Relaxed structures: La5CoSn

Biaxial strain was applied to La5CoSn in the (001) plane. Positive strain is tensile. Indices refer to the conventional cell of the ordered crystal (P4/mmm). The atoms and the rest of the lattice relaxed, so that the only stress is the imposed one.

La5CoSn (P4/mmm), relaxed in PBEsol (VASP):
{"group": "P4/mmm", "cell": {"a": 4.902, "c": 8.136}, "sites": [["Co", "1b", 0, 0, 0.5], ["La", "1a", 0, 0, 0], ["La", "4i", 0, 0.5, 0.3028], ["Sn", "1c", 0.5, 0.5, 0]]}

La5CoSn (P4/mmm), relaxed in revTPSS (VASP):
{"group": "P4/mmm", "cell": {"a": 4.936, "c": 8.187}, "sites": [["Co", "1b", 0, 0, 0.5], ["La", "1a", 0, 0, 0], ["La", "4i", 0, 0.5, 0.3027], ["Sn", "1c", 0.5, 0.5, 0]]}

La5CoSn (P4/mmm), -1.2% biaxial strain in the (001) plane, relaxed in r2SCAN (VASP):
{"group": "P4/mmm", "cell": {"a": 4.942, "c": 8.373}, "sites": [["Co", "1b", 0, 0, 0.5], ["La", "1a", 0, 0, 0], ["La", "4i", 0, 0.5, 0.3063], ["Sn", "1c", 0.5, 0.5, 0]]}

La5CoSn (P4/mmm), -1.2% biaxial strain in the (001) plane, relaxed in PBEsol (VASP):
{"group": "P4/mmm", "cell": {"a": 4.843, "c": 8.244}, "sites": [["Co", "1b", 0, 0, 0.5], ["La", "1a", 0, 0, 0], ["La", "4i", 0, 0.5, 0.3035], ["Sn", "1c", 0.5, 0.5, 0]]}

La5CoSn (P4/mmm), -1.2% biaxial strain in the (001) plane, relaxed in LDA (GPAW):
{"group": "P4/mmm", "cell": {"a": 4.794, "c": 8.157}, "sites": [["Co", "1b", 0, 0, 0.5], ["La", "1a", 0, 0, 0], ["La", "4i", 0, 0.5, 0.3035], ["Sn", "1c", 0.5, 0.5, 0]]}

La5CoSn (P4/mmm), -1.2% biaxial strain in the (001) plane, relaxed in revTPSS (VASP):
{"group": "P4/mmm", "cell": {"a": 4.877, "c": 8.29}, "sites": [["Co", "1b", 0, 0, 0.5], ["La", "1a", 0, 0, 0], ["La", "4i", 0, 0.5, 0.3035], ["Sn", "1c", 0.5, 0.5, 0]]}

La5CoSn (P4/mmm), -2.4% biaxial strain in the (001) plane, relaxed in r2SCAN (VASP):
{"group": "P4/mmm", "cell": {"a": 4.882, "c": 8.505}, "sites": [["Co", "1b", 0, 0, 0.5], ["La", "1a", 0, 0, 0], ["La", "4i", 0, 0.5, 0.3081], ["Sn", "1c", 0.5, 0.5, 0]]}

La5CoSn (P4/mmm), -2.4% biaxial strain in the (001) plane, relaxed in PBEsol (VASP):
{"group": "P4/mmm", "cell": {"a": 4.785, "c": 8.356}, "sites": [["Co", "1b", 0, 0, 0.5], ["La", "1a", 0, 0, 0], ["La", "4i", 0, 0.5, 0.3044], ["Sn", "1c", 0.5, 0.5, 0]]}

La5CoSn (P4/mmm), -2.4% biaxial strain in the (001) plane, relaxed in LDA (GPAW):
{"group": "P4/mmm", "cell": {"a": 4.736, "c": 8.276}, "sites": [["Co", "1b", 0, 0, 0.5], ["La", "1a", 0, 0, 0], ["La", "4i", 0, 0.5, 0.3044], ["Sn", "1c", 0.5, 0.5, 0]]}

La5CoSn (P4/mmm), -3.6% biaxial strain in the (001) plane, relaxed in r2SCAN (VASP):
{"group": "P4/mmm", "cell": {"a": 4.822, "c": 8.629}, "sites": [["Co", "1b", 0, 0, 0.5], ["La", "1a", 0, 0, 0], ["La", "4i", 0, 0.5, 0.3099], ["Sn", "1c", 0.5, 0.5, 0]]}

La5CoSn (P4/mmm), -3.6% biaxial strain in the (001) plane, relaxed in PBEsol (VASP):
{"group": "P4/mmm", "cell": {"a": 4.726, "c": 8.468}, "sites": [["Co", "1b", 0, 0, 0.5], ["La", "1a", 0, 0, 0], ["La", "4i", 0, 0.5, 0.3054], ["Sn", "1c", 0.5, 0.5, 0]]}

La5CoSn (P4/mmm), -3.6% biaxial strain in the (001) plane, relaxed in LDA (GPAW):
{"group": "P4/mmm", "cell": {"a": 4.678, "c": 8.395}, "sites": [["Co", "1b", 0, 0, 0.5], ["La", "1a", 0, 0, 0], ["La", "4i", 0, 0.5, 0.3054], ["Sn", "1c", 0.5, 0.5, 0]]}

La5CoSn (P4/mmm), -3.6% biaxial strain in the (001) plane, relaxed in revTPSS (VASP):
{"group": "P4/mmm", "cell": {"a": 4.758, "c": 8.506}, "sites": [["Co", "1b", 0, 0, 0.5], ["La", "1a", 0, 0, 0], ["La", "4i", 0, 0.5, 0.3056], ["Sn", "1c", 0.5, 0.5, 0]]}

La5CoSn (P4/mmm), -3.6% biaxial strain in the (001) plane, other dimensions held, relaxed in r2SCAN (VASP):
{"group": "P4/mmm", "cell": {"a": 4.822, "c": 8.263}, "sites": [["Co", "1b", 0, 0, 0.5], ["La", "1a", 0, 0, 0], ["La", "4i", 0, 0.5, 0.306], ["Sn", "1c", 0.5, 0.5, 0]]}

La5CoSn (P4/mmm), -3.6% biaxial strain in the (001) plane, other dimensions held, relaxed in PBEsol (VASP):
{"group": "P4/mmm", "cell": {"a": 4.726, "c": 8.136}, "sites": [["Co", "1b", 0, 0, 0.5], ["La", "1a", 0, 0, 0], ["La", "4i", 0, 0.5, 0.3033], ["Sn", "1c", 0.5, 0.5, 0]]}

La5CoSn (P4/mmm), -3.6% biaxial strain in the (001) plane, other dimensions held, relaxed in LDA (GPAW):
{"group": "P4/mmm", "cell": {"a": 4.678, "c": 8.042}, "sites": [["Co", "1b", 0, 0, 0.5], ["La", "1a", 0, 0, 0], ["La", "4i", 0, 0.5, 0.3032], ["Sn", "1c", 0.5, 0.5, 0]]}
